Tetragonal AgNa2VSe4 from first principles

This crystal was derived from KNa2VSe4 (I-42m) by replacing K by Ag.

VASP relaxed the cell in HSE06, with PBE PAW potentials (Na_pv, V_sv, Se, Ag), a 520 eV cutoff, Gaussian smearing of 0.02 eV, 25% exact exchange screened at 0.2 1/Å, and energies, forces and stresses corrected to twice the k-points along each axis by r2SCAN's change. A copy was also relaxed with r2SCAN (VASP) and the machine-learned potential PET-OMat-S+D3(BJ).

Computing times, on virtual CPUs of a shared Intel Xeon server
Method | k-points | One run
HSE06 (VASP) | 3×3×3 | not given
r2SCAN (VASP) | 5×5×5 | not given
rSCAN (GPAW) | 5×5×5 | 4.1 min on 2 CPUs
N12-SX (VASP) | 3×3×3 | not given
PET-OMat-S+D3(BJ) | n/a | under 1 s on 1 CPU
One run is the wall time to compute the 8-atom cell from scratch, at fixed geometry with those k-points, plus any analysis of its bands, orbitals and charges, which differs between methods. Semilocal runs correct the energies, forces and stresses of HSE06 (VASP) for a coarse k-mesh, and a single run's time leaves them out.

The cell's proportions changed by 40% as it relaxed. A machine-learned potential finds that this structure, once disturbed, distorts and gains at least 64 meV per atom. The HSE06 k-mesh is coarse, which can put its gap about 0.05 eV off.

The crystal is tetragonal (I-42m). Its primitive cell in POSCAR format:
AgNa2VSe4
1.0
-3.9469 3.9469 3.2472
3.9469 -3.9469 3.2472
3.9469 3.9469 -3.2472
Na Ag V Se
2 1 1 4
Direct
0.75 0.25 0.5
0.25 0.75 0.5
0 0 0
0.5 0.5 0
0.4701 0.4701 0.3379
0.5299 0.8678 0
0.1322 0.1322 0.6621
0.8678 0.5299 0

At 0 K, PET-OMat-S+D3(BJ) finds it unstable, with imaginary vibration at the zone centre (down to 69i cm⁻¹).

Band gap (eV): HSE06 gives 1.40, r2SCAN gives 0.66
Formation energy (eV/atom): HSE06 gives −0.747, r2SCAN gives −0.784, PET-OMat-S+D3(BJ) gives −0.611
Volume per atom (Å³): HSE06 gives 25.29, r2SCAN gives 25.01, PET-OMat-S+D3(BJ) gives 23.63
Harmonic-mean electron mass (m_e): HSE06 gives 1.351, r2SCAN gives 1.425

SOGGA11 in the program VASP has no result, as it relaxes the parent to another structure.